Relaxed structures: HfTiSe2Te2

Biaxial strain was applied to HfTiSe2Te2 in the (100) plane. Positive strain is tensile. Indices refer to the conventional cell of the ordered crystal (Pm). On the hexagonal axes of the simpler crystal in which Ti and Hf aren't told apart, (100) is of the type {0001}. The atoms and the rest of the lattice relaxed, so that the only stress is the imposed one.

HfTiSe2Te2 (Pm), relaxed in HSE06+D3(BJ) (our DFT code):
{"group": "Pm", "cell": {"a": 6.178, "b": 3.685, "c": 6.378, "beta": 90.02}, "sites": [["Hf", "1a", 0.9764, 0, 0.9996], ["Se", "1a", 0.7503, 0, 0.6544], ["Se", "1b", 0.7388, 0.5, 0.1788], ["Te", "1a", 0.2719, 0, 0.3409], ["Te", "1b", 0.2784, 0.5, 0.8258], ["Ti", "1b", 0.9843, 0.5, 0.5006]]}

HfTiSe2Te2 (Pm), relaxed in vdW-DF-C09 (SIESTA):
{"group": "Pm", "cell": {"a": 6.306, "b": 3.697, "c": 6.42, "beta": 90.15}, "sites": [["Hf", "1a", 0.9761, 0, 0.9996], ["Se", "1a", 0.751, 0, 0.6567], ["Se", "1b", 0.7415, 0.5, 0.1758], ["Te", "1a", 0.2714, 0, 0.3397], ["Te", "1b", 0.2776, 0.5, 0.8275], ["Ti", "1b", 0.9824, 0.5, 0.5006]]}

HfTiSe2Te2 (Pm), +0.5% biaxial strain in the (100) plane, relaxed in r2SCAN+D3(BJ) (our DFT code):
{"group": "Pm", "cell": {"a": 6.436, "b": 3.776, "c": 6.539, "beta": 90.04}, "sites": [["Hf", "1a", 0.9756, 0, 0.9996], ["Se", "1a", 0.7635, 0, 0.6563], ["Se", "1b", 0.7536, 0.5, 0.1764], ["Te", "1a", 0.2594, 0, 0.3398], ["Te", "1b", 0.2645, 0.5, 0.827], ["Ti", "1b", 0.9833, 0.5, 0.5009]]}

HfTiSe2Te2 (Pm), +0.5% biaxial strain in the (100) plane, relaxed in rVV10 (our DFT code):
{"group": "Pm", "cell": {"a": 6.454, "b": 3.815, "c": 6.62, "beta": 90.09}, "sites": [["Hf", "1a", 0.9755, 0, 0.9997], ["Se", "1a", 0.7597, 0, 0.6563], ["Se", "1b", 0.7495, 0.5, 0.1763], ["Te", "1a", 0.2637, 0, 0.34], ["Te", "1b", 0.2693, 0.5, 0.8268], ["Ti", "1b", 0.9823, 0.5, 0.5008]]}

HfTiSe2Te2 (Pm), +0.5% biaxial strain in the (100) plane, relaxed in r2SCAN+rVV10 (our DFT code):
{"group": "Pm", "cell": {"a": 6.453, "b": 3.779, "c": 6.547, "beta": 90.06}, "sites": [["Hf", "1a", 0.9756, 0, 0.9996], ["Se", "1a", 0.7639, 0, 0.6563], ["Se", "1b", 0.7541, 0.5, 0.1764], ["Te", "1a", 0.259, 0, 0.3398], ["Te", "1b", 0.264, 0.5, 0.827], ["Ti", "1b", 0.9834, 0.5, 0.5009]]}

HfTiSe2Te2 (Pm), +0.5% biaxial strain in the (100) plane, relaxed in HSE06+D3(BJ) (our DFT code):
{"group": "Pm", "cell": {"a": 6.163, "b": 3.704, "c": 6.41, "beta": 90.03}, "sites": [["Hf", "1a", 0.9761, 0, 0.9995], ["Se", "1a", 0.751, 0, 0.6543], ["Se", "1b", 0.7394, 0.5, 0.1788], ["Te", "1a", 0.2714, 0, 0.341], ["Te", "1b", 0.2777, 0.5, 0.8259], ["Ti", "1b", 0.9844, 0.5, 0.5006]]}

HfTiSe2Te2 (Pm), +0.5% biaxial strain in the (100) plane, relaxed in vdW-DF-C09 (SIESTA):
{"group": "Pm", "cell": {"a": 6.285, "b": 3.716, "c": 6.452, "beta": 90.14}, "sites": [["Hf", "1a", 0.9758, 0, 0.9996], ["Se", "1a", 0.7516, 0, 0.6567], ["Se", "1b", 0.742, 0.5, 0.1758], ["Te", "1a", 0.2709, 0, 0.3396], ["Te", "1b", 0.2772, 0.5, 0.8276], ["Ti", "1b", 0.9824, 0.5, 0.5007]]}

HfTiSe2Te2 (Pm), +1% biaxial strain in the (100) plane, relaxed in r2SCAN+D3(BJ) (our DFT code):
{"group": "Pm", "cell": {"a": 6.42, "b": 3.795, "c": 6.572, "beta": 90.05}, "sites": [["Hf", "1a", 0.9755, 0, 0.9996], ["Se", "1a", 0.7642, 0, 0.6564], ["Se", "1b", 0.7543, 0.5, 0.1764], ["Te", "1a", 0.2589, 0, 0.3399], ["Te", "1b", 0.264, 0.5, 0.8269], ["Ti", "1b", 0.9831, 0.5, 0.5009]]}

HfTiSe2Te2 (Pm), +1% biaxial strain in the (100) plane, relaxed in rVV10 (our DFT code):
{"group": "Pm", "cell": {"a": 6.433, "b": 3.834, "c": 6.653, "beta": 90.09}, "sites": [["Hf", "1a", 0.9754, 0, 0.9997], ["Se", "1a", 0.7603, 0, 0.6564], ["Se", "1b", 0.7502, 0.5, 0.1763], ["Te", "1a", 0.2633, 0, 0.3401], ["Te", "1b", 0.2688, 0.5, 0.8267], ["Ti", "1b", 0.982, 0.5, 0.5008]]}

HfTiSe2Te2 (Pm), +1% biaxial strain in the (100) plane, relaxed in r2SCAN+rVV10 (our DFT code):
{"group": "Pm", "cell": {"a": 6.435, "b": 3.798, "c": 6.58, "beta": 90.06}, "sites": [["Hf", "1a", 0.9755, 0, 0.9996], ["Se", "1a", 0.7646, 0, 0.6564], ["Se", "1b", 0.7548, 0.5, 0.1763], ["Te", "1a", 0.2585, 0, 0.3398], ["Te", "1b", 0.2635, 0.5, 0.827], ["Ti", "1b", 0.9832, 0.5, 0.5009]]}

HfTiSe2Te2 (Pm), +1% biaxial strain in the (100) plane, relaxed in HSE06+D3(BJ) (our DFT code):
{"group": "Pm", "cell": {"a": 6.143, "b": 3.723, "c": 6.442, "beta": 90.02}, "sites": [["Hf", "1a", 0.9758, 0, 0.9995], ["Se", "1a", 0.7516, 0, 0.6543], ["Se", "1b", 0.7399, 0.5, 0.1788], ["Te", "1a", 0.2711, 0, 0.3409], ["Te", "1b", 0.2772, 0.5, 0.8258], ["Ti", "1b", 0.9843, 0.5, 0.5007]]}

HfTiSe2Te2 (Pm), +1% biaxial strain in the (100) plane, relaxed in vdW-DF-C09 (SIESTA):
{"group": "Pm", "cell": {"a": 6.267, "b": 3.734, "c": 6.484, "beta": 90.14}, "sites": [["Hf", "1a", 0.9757, 0, 0.9995], ["Se", "1a", 0.7524, 0, 0.6567], ["Se", "1b", 0.7429, 0.5, 0.1758], ["Te", "1a", 0.2704, 0, 0.3397], ["Te", "1b", 0.2765, 0.5, 0.8277], ["Ti", "1b", 0.9822, 0.5, 0.5006]]}

HfTiSe2Te2 (Pm), +1.5% biaxial strain in the (100) plane, relaxed in r2SCAN+D3(BJ) (our DFT code):
{"group": "Pm", "cell": {"a": 6.404, "b": 3.813, "c": 6.604, "beta": 90.05}, "sites": [["Hf", "1a", 0.9753, 0, 0.9996], ["Se", "1a", 0.7649, 0, 0.6564], ["Se", "1b", 0.7551, 0.5, 0.1763], ["Te", "1a", 0.2584, 0, 0.3399], ["Te", "1b", 0.2634, 0.5, 0.8269], ["Ti", "1b", 0.9829, 0.5, 0.5009]]}

HfTiSe2Te2 (Pm), +1.5% biaxial strain in the (100) plane, relaxed in rVV10 (our DFT code):
{"group": "Pm", "cell": {"a": 6.413, "b": 3.853, "c": 6.686, "beta": 90.09}, "sites": [["Hf", "1a", 0.9754, 0, 0.9997], ["Se", "1a", 0.7609, 0, 0.6565], ["Se", "1b", 0.7508, 0.5, 0.1762], ["Te", "1a", 0.2629, 0, 0.3402], ["Te", "1b", 0.2683, 0.5, 0.8267], ["Ti", "1b", 0.9817, 0.5, 0.5007]]}

HfTiSe2Te2 (Pm), +1.5% biaxial strain in the (100) plane, relaxed in r2SCAN+rVV10 (our DFT code):
{"group": "Pm", "cell": {"a": 6.417, "b": 3.817, "c": 6.612, "beta": 90.06}, "sites": [["Hf", "1a", 0.9753, 0, 0.9996], ["Se", "1a", 0.7652, 0, 0.6564], ["Se", "1b", 0.7554, 0.5, 0.1762], ["Te", "1a", 0.2581, 0, 0.3398], ["Te", "1b", 0.263, 0.5, 0.827], ["Ti", "1b", 0.983, 0.5, 0.501]]}

HfTiSe2Te2 (Pm), +1.5% biaxial strain in the (100) plane, relaxed in HSE06+D3(BJ) (our DFT code):
{"group": "Pm", "cell": {"a": 6.127, "b": 3.741, "c": 6.474, "beta": 90.01}, "sites": [["Hf", "1a", 0.9756, 0, 0.9996], ["Se", "1a", 0.7523, 0, 0.6542], ["Se", "1b", 0.7406, 0.5, 0.1788], ["Te", "1a", 0.2705, 0, 0.3407], ["Te", "1b", 0.2767, 0.5, 0.8257], ["Ti", "1b", 0.9844, 0.5, 0.501]]}

HfTiSe2Te2 (Pm), +1.5% biaxial strain in the (100) plane, relaxed in vdW-DF-C09 (SIESTA):
{"group": "Pm", "cell": {"a": 6.248, "b": 3.753, "c": 6.516, "beta": 90.12}, "sites": [["Hf", "1a", 0.9756, 0, 0.9995], ["Se", "1a", 0.753, 0, 0.6568], ["Se", "1b", 0.7436, 0.5, 0.1757], ["Te", "1a", 0.2698, 0, 0.3399], ["Te", "1b", 0.2759, 0.5, 0.8276], ["Ti", "1b", 0.982, 0.5, 0.5006]]}

HfTiSe2Te2 (Pm), +1.5% biaxial strain in the (100) plane, other dimensions held, relaxed in r2SCAN+D3(BJ) (our DFT code):
{"group": "Pm", "cell": {"a": 6.453, "b": 3.813, "c": 6.604, "beta": 90.04}, "sites": [["Hf", "1a", 0.9753, 0, 0.9996], ["Se", "1a", 0.7664, 0, 0.6564], ["Se", "1b", 0.7567, 0.5, 0.1763], ["Te", "1a", 0.2568, 0, 0.3398], ["Te", "1b", 0.2617, 0.5, 0.8269], ["Ti", "1b", 0.9831, 0.5, 0.501]]}

HfTiSe2Te2 (Pm), +1.5% biaxial strain in the (100) plane, other dimensions held, relaxed in rVV10 (our DFT code):
{"group": "Pm", "cell": {"a": 6.475, "b": 3.853, "c": 6.686, "beta": 90.1}, "sites": [["Hf", "1a", 0.9753, 0, 0.9997], ["Se", "1a", 0.7628, 0, 0.6564], ["Se", "1b", 0.7528, 0.5, 0.1761], ["Te", "1a", 0.2609, 0, 0.3401], ["Te", "1b", 0.2662, 0.5, 0.8269], ["Ti", "1b", 0.9819, 0.5, 0.5008]]}

HfTiSe2Te2 (Pm), +1.5% biaxial strain in the (100) plane, other dimensions held, relaxed in r2SCAN+rVV10 (our DFT code):
{"group": "Pm", "cell": {"a": 6.47, "b": 3.817, "c": 6.612, "beta": 90.05}, "sites": [["Hf", "1a", 0.9753, 0, 0.9996], ["Se", "1a", 0.7668, 0, 0.6565], ["Se", "1b", 0.7572, 0.5, 0.1762], ["Te", "1a", 0.2563, 0, 0.3397], ["Te", "1b", 0.2611, 0.5, 0.827], ["Ti", "1b", 0.9832, 0.5, 0.501]]}

HfTiSe2Te2 (Pm), +1.5% biaxial strain in the (100) plane, other dimensions held, relaxed in HSE06+D3(BJ) (our DFT code):
{"group": "Pm", "cell": {"a": 6.178, "b": 3.741, "c": 6.474, "beta": 90.04}, "sites": [["Hf", "1a", 0.9752, 0, 0.9996], ["Se", "1a", 0.7541, 0, 0.6541], ["Se", "1b", 0.7423, 0.5, 0.1787], ["Te", "1a", 0.2689, 0, 0.3405], ["Te", "1b", 0.2747, 0.5, 0.8259], ["Ti", "1b", 0.9849, 0.5, 0.5012]]}

HfTiSe2Te2 (Pm), +1.5% biaxial strain in the (100) plane, other dimensions held, relaxed in vdW-DF-C09 (SIESTA):
{"group": "Pm", "cell": {"a": 6.307, "b": 3.753, "c": 6.516, "beta": 90.15}, "sites": [["Hf", "1a", 0.9755, 0, 0.9996], ["Se", "1a", 0.7549, 0, 0.6567], ["Se", "1b", 0.7454, 0.5, 0.1756], ["Te", "1a", 0.2681, 0, 0.3399], ["Te", "1b", 0.2737, 0.5, 0.8277], ["Ti", "1b", 0.9822, 0.5, 0.5005]]}
